Trigonal Ga2GeTe from first principles

Ga2GeTe was derived from Ga2CTe (P3m1; itself made from GaAs by substitution) by replacing C by Ge.

Method
Structure relaxed by PBE+D3(BJ) in the program GPAW. Also run on that structure: the hybrid PBEsol0 (PySCF). Relaxed separately: the machine-learned potential MACE-MPA-0+D3(BJ) and r2SCAN+rVV10 (VASP).

Computing times, on virtual CPUs of a shared server
Method | k-points | One run
PBE+D3(BJ) (GPAW) | 9×9×4 | 30 s on 2 CPUs
r2SCAN+rVV10 (VASP) | 9×9×4 | not given
PBEsol0 (PySCF) | 5×5×2 | not given
MACE-MPA-0+D3(BJ) | n/a | under 1 s on 1 CPU
One run is the wall time to compute the 4-atom cell from scratch, at fixed geometry with those k-points, plus any analysis of its bands, orbitals and charges, which differs between methods.

Spin-orbit coupling is left out of the properties listed below, though the crystal holds Te. A review of the runs doubts the band gap from PBEsol0 (PySCF), as the run may have ended in a false, metastable or unconverged electronic or spin state.

Structure
The crystal is trigonal, P3m1 (No. 156), with a = 4.206 Å, c = 6.969 Å. Its sites are Ge 1c (2/3, 1/3, 0.897); Ga 1b (1/3, 2/3, 0.949), 1c (2/3, 1/3, 0.544); Te 1b (1/3, 2/3, 0.359).

Properties
Property | PBE+D3(BJ) | PBEsol0 | MACE-MPA-0+D3(BJ) | r2SCAN+rVV10
Band gap (eV) | 0.00 | 0.58 | n/a | 0.00
Formation energy (eV/atom) | −0.118 | n/a | −0.127 | −0.171
Volume per atom (Å³) | 26.69 | n/a | 25.91 | 26.22
Bulk modulus (GPa) | 48 | n/a | 54 | n/a
Shear modulus (GPa) | 25 | n/a | 23 | n/a
Highest TO phonon at Γ (cm⁻¹) | 276 | n/a | 220 | n/a

It has no band gap in PBE+D3(BJ). Local-orbital vdW-DF2 in the program SIESTA disagrees on the volume per atom, giving 31.82 Å³. Local-orbital PBE+D3(BJ) in the program CP2K has no result, as it failed a test of convergence.

Stability
At 0 K, PBE+D3(BJ) finds no imaginary vibration at the zone centre.